Crystal record: Al7NSb6 (I-4m2)

Al7NSb6 was built from Al7PSb6 (I-4m2; itself made from AlSb by substitution) by replacing P by N.

How was it computed?
We optimised the atoms and lattice with plane-wave HSE06 in VASP, keeping the symmetry. For comparison we relaxed it with r2SCAN (VASP) and the machine-learned potential MACE-MPA-0.

Computing times, on virtual CPUs of a shared Intel Xeon server
Method | k-points | One run
HSE06 (VASP) | 4×4×4 | 19 min on 16 CPUs
r2SCAN (VASP) | 6×6×6 | 4.7 min on 2 CPUs
mBEEF (VASP) | 6×6×6 | 9.6 min on 1 CPU
CAM-B3LYP (VASP) | 3×3×3 | 6.5 min on 6 CPUs
MACE-MPA-0 | n/a | under 1 s on 1 CPU
One run is the wall time to compute the 14-atom cell from scratch, at fixed geometry with those k-points, plus any analysis of its bands, orbitals and charges, which differs between methods. Semilocal runs correct the energies, forces and stresses of HSE06 (VASP) for a coarse k-mesh, and a single run's time leaves them out.

A machine-learned potential finds that this structure, once disturbed, distorts and gains at least 37 meV per atom. Spin-orbit coupling is left out of the properties listed below, though the crystal holds Sb. The HSE06 k-mesh is coarse, which can put its gap about 0.05 eV off. A review of the runs doubts the band gap from CAM-B3LYP (VASP), as the k-mesh, or the interpolation on it, may be too coarse.

What does the calculation predict?
Method | Band gap (eV) | Formation energy (eV/atom) | Volume per atom (Å³) | Harmonic-mean electron mass (m_e)
HSE06 | 0.75 | −0.190 | 25.48 | n/a
r2SCAN | 0.52 | −0.180 | 25.68 | 0.298
MACE-MPA-0 | n/a | −0.117 | 26.12 | n/a

In HSE06 the gap is indirect; the valence edge is mainly Sb p. CAM-B3LYP typically makes a semiconductor's gap 2.5 eV too wide. The hybrid CAM-B3LYP in the program VASP disagrees on the band gap, giving 5.30 eV. PBEsol in the program VASP disagrees on the band gap, giving 0.13 eV. mBJ in the program VASP has no result, as it failed a test of convergence.

What is known of its stability?
At 0 K, MACE-MPA-0 finds a vibration that is very soft or unstable.

Where are the atoms?
The crystal is tetragonal, I-4m2 (No. 119), with a = 4.181 Å, c = 40.807 Å. Its sites are Al 4e (0, 0, 0.4215), 2a (0, 0, 0), 4e (0, 0, 0.1569), 4e (0, 0, 0.2645); N 2d (1/2, 0, 1/4); Sb 4f (0, 1/2, 0.0392), 4f (1/2, 0, 0.1177), 4f (0, 1/2, 0.1957).